Relaxed structures: WSi4C5

In WSi4C5, one Si atom in 16 (site 2 of 4) was replaced by B, Ga or Ge. All runs used one cell of 40 atoms, in which the atoms and the lattice relaxed.

B substituting for Si (site 2 of 4) in WSi4C5 (P3m1), 1 in 16, relaxed in r2SCAN (VASP):
{"group": "P3m1", "cell": {"a": 6.156, "c": 13.049}, "sites": [["B", "1a", 0, 0, 0.9956], ["C", "1a", 0, 0, 0.1332], ["C", "1a", 0, 0, 0.7567], ["C", "1b", "1/3", "2/3", 0.5661], ["C", "1b", "1/3", "2/3", 0.951], ["C", "1c", "2/3", "1/3", 0.3377], ["C", "3d", 0.1702, 0.3405, 0.3299], ["C", "3d", 0.3158, 0.1579, 0.9532], ["C", "3d", 0.3349, 0.1675, 0.5645], ["C", "3d", 0.5005, 0.001, 0.7591], ["C", "3d", 0.5006, 0.0012, 0.1416], ["Si", "1a", 0, 0, 0.6125], ["Si", "1b", "1/3", "2/3", 0.806], ["Si", "1c", "2/3", "1/3", 0.1869], ["Si", "3d", 0.0006, 0.5003, 0.6141], ["Si", "3d", 0.1648, 0.3296, 0.1811], ["Si", "3d", 0.3296, 0.1648, 0.8083], ["Si", "3d", 0.5011, 0.0023, 0.9943], ["W", "1b", "1/3", "2/3", 0.404], ["W", "3d", 0.3218, 0.1609, 0.404]]}

B substituting for Si (site 2 of 4) in WSi4C5 (P3m1), 1 in 16, relaxed in PBEsol (GPAW):
{"group": "P3m1", "cell": {"a": 6.152, "c": 13.043}, "sites": [["B", "1a", 0, 0, 0.996], ["C", "1a", 0, 0, 0.1318], ["C", "1a", 0, 0, 0.7561], ["C", "1b", "1/3", "2/3", 0.565], ["C", "1b", "1/3", "2/3", 0.9512], ["C", "1c", "2/3", "1/3", 0.3389], ["C", "3d", 0.1702, 0.3404, 0.3303], ["C", "3d", 0.313, 0.1565, 0.9537], ["C", "3d", 0.3352, 0.1676, 0.5632], ["C", "3d", 0.5007, 0.0013, 0.759], ["C", "3d", 0.5007, 0.0014, 0.1419], ["Si", "1a", 0, 0, 0.6117], ["Si", "1b", "1/3", "2/3", 0.806], ["Si", "1c", "2/3", "1/3", 0.1878], ["Si", "3d", 0.0005, 0.5003, 0.6137], ["Si", "3d", 0.1646, 0.3291, 0.1815], ["Si", "3d", 0.3293, 0.1647, 0.8084], ["Si", "3d", 0.5014, 0.0028, 0.9945], ["W", "1b", "1/3", "2/3", 0.4043], ["W", "3d", 0.3217, 0.1608, 0.4043]]}

Ga substituting for Si (site 2 of 4) in WSi4C5 (P3m1), 1 in 16, relaxed in r2SCAN (VASP):
{"group": "P3m1", "cell": {"a": 6.209, "c": 13.145}, "sites": [["C", "1a", 0, 0, 0.1516], ["C", "1a", 0, 0, 0.7579], ["C", "1b", "1/3", "2/3", 0.5643], ["C", "1b", "1/3", "2/3", 0.9492], ["C", "1c", "2/3", "1/3", 0.3309], ["C", "3d", 0.0006, 0.5003, 0.1416], ["C", "3d", 0.0007, 0.5003, 0.756], ["C", "3d", 0.1661, 0.3321, 0.3359], ["C", "3d", 0.3327, 0.1664, 0.5648], ["C", "3d", 0.3471, 0.1736, 0.9474], ["Ga", "1a", 0, 0, 0.9954], ["Si", "1a", 0, 0, 0.6135], ["Si", "1b", "1/3", "2/3", 0.8041], ["Si", "1c", "2/3", "1/3", 0.1845], ["Si", "3d", 0.1662, 0.3325, 0.1866], ["Si", "3d", 0.335, 0.1675, 0.8052], ["Si", "3d", 0.5003, 0.0006, 0.6123], ["Si", "3d", 0.5017, 0.0034, 0.9931], ["W", "1b", "1/3", "2/3", 0.4056], ["W", "3d", 0.338, 0.169, 0.4048]]}

Ga substituting for Si (site 2 of 4) in WSi4C5 (P3m1), 1 in 16, relaxed in PBEsol (GPAW):
{"group": "P3m1", "cell": {"a": 6.209, "c": 13.153}, "sites": [["C", "1a", 0, 0, 0.153], ["C", "1a", 0, 0, 0.7574], ["C", "1b", "1/3", "2/3", 0.5631], ["C", "1b", "1/3", "2/3", 0.9491], ["C", "1c", "2/3", "1/3", 0.3318], ["C", "3d", 0.0007, 0.5004, 0.1418], ["C", "3d", 0.0007, 0.5004, 0.7555], ["C", "3d", 0.1661, 0.3322, 0.3367], ["C", "3d", 0.3327, 0.1663, 0.5636], ["C", "3d", 0.3491, 0.1745, 0.9468], ["Ga", "1a", 0, 0, 0.9965], ["Si", "1a", 0, 0, 0.6129], ["Si", "1b", "1/3", "2/3", 0.8038], ["Si", "1c", "2/3", "1/3", 0.1851], ["Si", "3d", 0.1665, 0.3331, 0.1877], ["Si", "3d", 0.3352, 0.1676, 0.8046], ["Si", "3d", 0.5002, 0.0004, 0.6115], ["Si", "3d", 0.5014, 0.0027, 0.9936], ["W", "1b", "1/3", "2/3", 0.406], ["W", "3d", 0.3379, 0.169, 0.4051]]}

Ge substituting for Si (site 2 of 4) in WSi4C5 (P3m1), 1 in 16, relaxed in r2SCAN (VASP):
{"group": "P3m1", "cell": {"a": 6.195, "c": 13.158}, "sites": [["C", "1a", 0, 0, 0.1468], ["C", "1a", 0, 0, 0.7582], ["C", "1b", "1/3", "2/3", 0.5658], ["C", "1b", "1/3", "2/3", 0.9495], ["C", "1c", "2/3", "1/3", 0.3318], ["C", "3d", 0.0002, 0.5001, 0.1411], ["C", "3d", 0.0004, 0.5002, 0.7569], ["C", "3d", 0.1669, 0.3339, 0.3333], ["C", "3d", 0.3331, 0.1666, 0.5659], ["C", "3d", 0.3428, 0.1714, 0.948], ["Ge", "1a", 0, 0, 0.9962], ["Si", "1a", 0, 0, 0.6118], ["Si", "1b", "1/3", "2/3", 0.8035], ["Si", "1c", "2/3", "1/3", 0.187], ["Si", "3d", 0.1673, 0.3345, 0.1885], ["Si", "3d", 0.3347, 0.1674, 0.8031], ["Si", "3d", 0.5, 0, 0.6113], ["Si", "3d", 0.5002, 0.0003, 0.9955], ["W", "1b", "1/3", "2/3", 0.405], ["W", "3d", 0.3343, 0.1672, 0.4044]]}

Ge substituting for Si (site 2 of 4) in WSi4C5 (P3m1), 1 in 16, relaxed in PBEsol (GPAW):
{"group": "P3m1", "cell": {"a": 6.193, "c": 13.158}, "sites": [["C", "1a", 0, 0, 0.1473], ["C", "1a", 0, 0, 0.7578], ["C", "1b", "1/3", "2/3", 0.5645], ["C", "1b", "1/3", "2/3", 0.9493], ["C", "1c", "2/3", "1/3", 0.3327], ["C", "3d", 0.0003, 0.5001, 0.1414], ["C", "3d", 0.0005, 0.5002, 0.7564], ["C", "3d", 0.1669, 0.3337, 0.3344], ["C", "3d", 0.333, 0.1665, 0.5646], ["C", "3d", 0.343, 0.1715, 0.9478], ["Ge", "1a", 0, 0, 0.9966], ["Si", "1a", 0, 0, 0.6114], ["Si", "1b", "1/3", "2/3", 0.8034], ["Si", "1c", "2/3", "1/3", 0.1875], ["Si", "3d", 0.1673, 0.3347, 0.1892], ["Si", "3d", 0.3347, 0.1674, 0.8029], ["Si", "3d", 0.5, 0, 0.6107], ["Si", "3d", 0.5001, 0.0002, 0.9957], ["W", "1b", "1/3", "2/3", 0.4053], ["W", "3d", 0.3345, 0.1673, 0.4049]]}
